Relaxed structures: Mn4Co2SiGe

In Mn4Co2SiGe, every Ge atom was replaced by Ga, Sn or Pb. Each began in the structure of Mn4Co2SiGe, and the atoms and the lattice relaxed within its symmetry.

Mn4Co2SnSi (P-4m2), held on the lattice of Mn4Co2SiGe, spin-polarized, relaxed in PBEsol (VASP):
{"group": "P-4m2", "cell": {"a": 3.953, "c": 5.614}, "sites": [["Co", "2g", 0, 0.5, 0.7681], ["Mn", "1a", 0, 0, 0], ["Mn", "1c", 0.5, 0.5, 0.5], ["Mn", "2g", 0, 0.5, 0.2267], ["Si", "1b", 0.5, 0.5, 0], ["Sn", "1d", 0, 0, 0.5]]}
